Relaxed structures: ZnTiO3

Films of ZnTiO3 were cut with (010) or (110) faces. Each has the bulk's composition, and bare surfaces. Indices refer to the conventional cell of the ordered crystal (Cmc21). The in-plane lattice was held at the bulk's, and all atoms relaxed.

The (010) surface of ZnTiO3 (Cmc21), 13.7 Å film, relaxed in HSE06:
20
Lattice="5.0928 0 0 0 3.0144 0 0 0 25.4067" pbc="T T F"
O 3.708 1.507 6.782
Zn 2.62 0 6.971
O 0.796 0 7.266
Ti 5.003 1.507 8.108
O 4.131 0 9.077
O 1.684 1.507 9.367
Ti 2.451 0 10.332
O 3.328 1.507 11.339
O 1.139 0 11.627
Zn 0.007 1.507 12.085
Zn 2.553 1.507 13.322
O 3.685 0 13.779
O 0.782 1.507 14.068
Ti 4.997 0 15.075
O 4.23 1.507 16.04
O 1.585 0 16.33
Ti 2.457 1.507 17.299
O 3.342 0 18.141
Zn 0.074 0 18.435
O 1.162 1.507 18.624

The (010) surface of ZnTiO3 (Cmc21), 13.7 Å film, relaxed in PBEsol:
20
Lattice="5.0909 0 0 0 3.0115 0 0 0 25.4067" pbc="T T F"
O 3.693 1.506 6.822
Zn 2.614 0 7.05
O 0.787 0 7.268
Ti 5.012 1.506 8.136
O 4.163 0 9.137
O 1.728 1.506 9.34
Ti 2.461 0 10.335
O 3.308 1.506 11.391
O 1.091 0 11.571
Zn 0.001 1.506 12.073
Zn 2.547 1.506 13.334
O 3.636 0 13.836
O 0.763 1.506 14.015
Ti 5.006 0 15.071
O 4.273 1.506 16.067
O 1.617 0 16.27
Ti 2.467 1.506 17.271
O 3.333 0 18.139
Zn 0.068 0 18.357
O 1.147 1.506 18.584

The (010) surface of ZnTiO3 (Cmc21), 13.7 Å film, relaxed in r2SCAN:
20
Lattice="5.0934 0 0 0 3.0206 0 0 0 25.4067" pbc="T T F"
O 3.693 1.51 6.803
Zn 2.617 0 7.002
O 0.793 0 7.252
Ti 5.016 1.51 8.118
O 4.15 0 9.108
O 1.705 1.51 9.346
Ti 2.46 0 10.333
O 3.32 1.51 11.372
O 1.11 0 11.601
Zn 0.005 1.51 12.078
Zn 2.552 1.51 13.329
O 3.657 0 13.806
O 0.773 1.51 14.035
Ti 5.007 0 15.074
O 4.252 1.51 16.061
O 1.604 0 16.298
Ti 2.469 1.51 17.289
O 3.34 0 18.155
Zn 0.071 0 18.404
O 1.146 1.51 18.604

The (010) surface of ZnTiO3 (Cmc21), 13.7 Å film, relaxed in r2SCAN+rVV10:
20
Lattice="5.0819 0 0 0 3.0144 0 0 0 25.4067" pbc="T T F"
O 3.684 1.507 6.828
Zn 2.609 0 7.032
O 0.786 0 7.268
Ti 5.008 1.507 8.14
O 4.144 0 9.136
O 1.7 1.507 9.351
Ti 2.459 0 10.341
O 3.311 1.507 11.375
O 1.11 0 11.612
Zn 0.003 1.507 12.081
Zn 2.544 1.507 13.326
O 3.651 0 13.795
O 0.77 1.507 14.032
Ti 4.999 0 15.066
O 4.241 1.507 16.056
O 1.603 0 16.271
Ti 2.467 1.507 17.267
O 3.327 0 18.139
Zn 0.068 0 18.375
O 1.143 1.507 18.578

The (110) surface of ZnTiO3 (Cmc21), 11.8 Å film, relaxed in HSE06:
40
Lattice="5.0928 0 0 0 7.0279 0 0 0 24.2793" pbc="T T F"
O 3.886 5.695 6.122
O 1.485 3.727 7.041
Ti 0.04 4.941 7.076
Zn 2.802 6.738 7.344
O 3.355 1.74 7.391
O 0.939 6.404 7.738
Zn 5.019 1.058 8.013
Ti 2.497 3.025 8.354
O 4.179 4.321 8.515
O 1.195 1.908 9.118
O 3.762 6.831 9.199
O 1.528 4.53 9.999
Ti 4.959 5.552 9.973
O 3.304 2.586 10.368
Zn 2.511 0.584 10.472
Zn 5.065 1.874 10.755
O 0.73 6.953 10.954
O 4.088 5.044 11.421
Ti 2.396 3.816 11.451
O 1.088 2.681 12.091
O 3.635 0.578 12.188
Ti 4.942 6.471 12.829
O 1.542 5.243 12.858
O 3.276 3.334 13.325
Zn 2.519 1.385 13.524
Zn 5.058 2.675 13.807
O 0.757 0.672 13.911
Ti 2.412 4.734 14.307
O 4.074 5.757 14.28
O 1.215 3.456 15.08
O 3.741 1.351 15.161
O 1.633 5.966 15.764
Ti 5.043 0.234 15.926
Zn 2.473 2.201 16.266
O 3.485 3.882 16.541
O 0.808 1.519 16.888
Zn 0.256 3.549 16.935
Ti 2.586 5.346 17.203
O 4.032 6.559 17.239
O 1.34 4.592 18.157

The (110) surface of ZnTiO3 (Cmc21), 11.8 Å film, relaxed in PBEsol:
40
Lattice="5.0909 0 0 0 6.992 0 0 0 24.2793" pbc="T T F"
O 3.849 5.664 6.143
O 1.483 3.721 7.032
Ti 0.032 4.926 7.098
O 3.35 1.72 7.392
Zn 2.792 6.705 7.363
O 0.931 6.392 7.774
Zn 4.994 1.068 8.06
Ti 2.499 3.031 8.359
O 4.183 4.273 8.541
O 1.19 1.913 9.137
O 3.74 6.778 9.207
O 1.555 4.517 9.973
Ti 4.974 5.523 9.979
O 3.312 2.551 10.377
Zn 2.512 0.589 10.47
Zn 5.07 1.874 10.771
O 0.737 6.937 10.952
Ti 2.41 3.807 11.448
O 4.114 4.993 11.444
O 1.076 2.692 12.101
O 3.622 0.55 12.178
O 1.569 5.241 12.835
Ti 4.956 6.427 12.832
O 3.283 3.297 13.327
Zn 2.524 1.368 13.508
Zn 5.058 2.653 13.809
O 0.766 0.691 13.902
Ti 2.429 4.711 14.301
O 4.101 5.717 14.307
O 3.736 1.329 15.143
O 1.194 3.456 15.073
O 1.638 5.961 15.739
Ti 5.044 0.211 15.921
Zn 2.449 2.174 16.219
O 3.477 3.842 16.505
O 0.804 1.522 16.888
Zn 0.247 3.529 16.916
Ti 2.577 5.308 17.181
O 4.029 6.513 17.247
O 1.304 4.57 18.137

The (110) surface of ZnTiO3 (Cmc21), 11.8 Å film, relaxed in r2SCAN:
40
Lattice="5.0934 0 0 0 7.0167 0 0 0 24.2793" pbc="T T F"
O 3.853 5.718 6.134
O 1.485 3.743 7.012
Ti 0.026 4.947 7.073
O 3.345 1.733 7.383
Zn 2.781 6.741 7.366
O 0.924 6.407 7.778
Zn 4.997 1.07 8.025
Ti 2.487 3.043 8.348
O 4.183 4.302 8.52
O 1.178 1.924 9.112
O 3.748 6.821 9.207
O 1.562 4.532 9.968
Ti 4.984 5.554 9.962
O 3.311 2.558 10.372
Zn 2.523 0.59 10.488
Zn 5.077 1.883 10.748
O 0.745 6.966 10.951
Ti 2.417 3.819 11.448
O 4.125 5.019 11.429
O 1.083 2.695 12.084
O 3.63 0.559 12.196
Ti 4.964 6.452 12.832
O 1.578 5.251 12.851
O 3.291 3.304 13.329
Zn 2.53 1.37 13.532
Zn 5.07 2.664 13.791
O 0.764 0.696 13.907
Ti 2.438 4.716 14.318
O 4.109 5.738 14.312
O 1.201 3.45 15.072
O 3.724 1.33 15.168
O 1.636 5.968 15.76
Ti 5.034 0.211 15.932
Zn 2.45 2.183 16.255
O 3.471 3.863 16.501
O 0.798 1.52 16.896
Zn 0.235 3.529 16.913
Ti 2.573 5.323 17.207
O 4.031 6.527 17.267
O 1.306 4.552 18.145

The (110) surface of ZnTiO3 (Cmc21), 11.8 Å film, relaxed in r2SCAN+rVV10:
40
Lattice="5.0819 0 0 0 6.9808 0 0 0 24.2793" pbc="T T F"
O 3.831 5.693 6.149
O 1.477 3.723 7.016
Ti 0.019 4.919 7.081
O 3.331 1.726 7.392
Zn 2.766 6.709 7.389
O 0.913 6.37 7.812
Zn 4.98 1.077 8.036
Ti 2.477 3.037 8.362
O 4.174 4.271 8.532
O 1.173 1.916 9.126
O 3.736 6.784 9.218
O 1.574 4.513 9.958
Ti 4.984 5.528 9.959
O 3.304 2.542 10.375
Zn 2.518 0.589 10.496
Zn 5.065 1.877 10.757
O 0.747 6.932 10.959
O 4.132 4.984 11.433
Ti 2.421 3.807 11.452
O 1.086 2.685 12.086
O 3.627 0.552 12.194
O 1.591 5.233 12.846
Ti 4.962 6.41 12.828
O 3.288 3.286 13.321
Zn 2.524 1.36 13.522
Zn 5.059 2.648 13.784
O 0.763 0.694 13.904
Ti 2.443 4.69 14.321
O 4.115 5.704 14.322
O 1.195 3.434 15.062
O 3.714 1.321 15.154
O 1.633 5.946 15.748
Ti 5.018 0.2 15.917
Zn 2.439 2.16 16.244
O 3.454 3.848 16.467
O 0.79 1.511 16.887
Zn 0.225 3.509 16.89
Ti 2.56 5.298 17.198
O 4.018 6.495 17.264
O 1.29 4.525 18.13
